Ti3GaC (Pm-3m)

The starting structure is a calculated one from the Alexandria database (agm002140628).

We optimised the atoms and lattice with plane-wave r2SCAN in our DFT code, keeping the symmetry. For comparison we relaxed it with the hybrid HSE06 (our DFT code).

Computing times, on virtual CPUs of a shared AMD EPYC server
Method | k-points | One run
r2SCAN (our DFT code) | 8×8×8 | 14 s on 1 CPU
r2SCAN (VASP) | 8×8×8 | not given
rSCAN (VASP) | 8×8×8 | not given
HSE06 (our DFT code) | 7×7×7 | 25 s on 2 CPUs
PBEsol+DMFT (w2dynamics) | 16×16×16 | not given
One run is the wall time to compute the 5-atom cell from scratch, at fixed geometry with those k-points, plus any analysis of its bands, orbitals and charges, which differs between methods. DMFT's k-points and times are for primitive cells, which can have fewer atoms, and one run covers its bands and all the iterations of its loop.

The formation energy's elemental references include diamond-cubic C. The plasma energy is the unscreened one, from the bands' slopes on the Fermi surface, which was sampled on a fine grid of its own, and not on the k-mesh. It is not the plasmon's energy, which is shifted by transitions between bands. Among metals that have been measured, Drude fits to optical data mostly come within 10% of such values for simple and noble metals. They are up to about 40% lower for transition metals and their compounds, and lower still for strongly correlated ones. The product ρλ of resistivity and mean free path follows from the Fermi surface alone, which was sampled on a fine grid of its own, and not on the k-mesh. It assumes one mean free path λ for all electrons, and gives neither ρ nor λ by itself. The smaller it is, the less resistivity a thin film's or wire's surfaces add. As a guide to real films it is rough: among metals that have been measured, fits to resistivity against thickness match it for some, and are larger for most, at times tenfold. HSE06 tends to make a metal's bands too wide and its moments too large, so a GGA is often nearer to measurement.

The crystal is cubic (Pm-3m). Its primitive cell in POSCAR format:
Ti3GaC
1.0
4.1461 0 0
0 4.1461 0
0 0 4.1461
C Ti Ga
1 3 1
Direct
0.5 0.5 0.5
0 0.5 0.5
0.5 0 0.5
0.5 0.5 0
0 0 0

At 0 K, r2SCAN finds no imaginary vibration at the zone centre, though PBEsol in our DFT code finds an imaginary vibration in a supercell of 1080 atoms, which may only come from too few k-points.

Property | r2SCAN | HSE06
Formation energy (eV/atom) | −0.737 | −0.726
Volume per atom (Å³) | 14.25 | 14.07
Drude plasma energy (mean over directions), in eV | 3.07 | n/a
Resistivity times mean free path, ρλ (mean over directions), in 10⁻¹⁶ Ω m² | 15.9 | n/a

It has no band gap in r2SCAN, and the states at the Fermi level are mainly Ti d. It has none in HSE06 either. Dynamical mean-field theory (PBEsol+DMFT in w2dynamics; U = 3.7 eV and J = 0.57 eV on Ti d) describes the paramagnet at 600 K. Such results depend on U and J. The paramagnet is a Fermi liquid. It has a mass enhancement of 1.2 and no large unscreened d moment.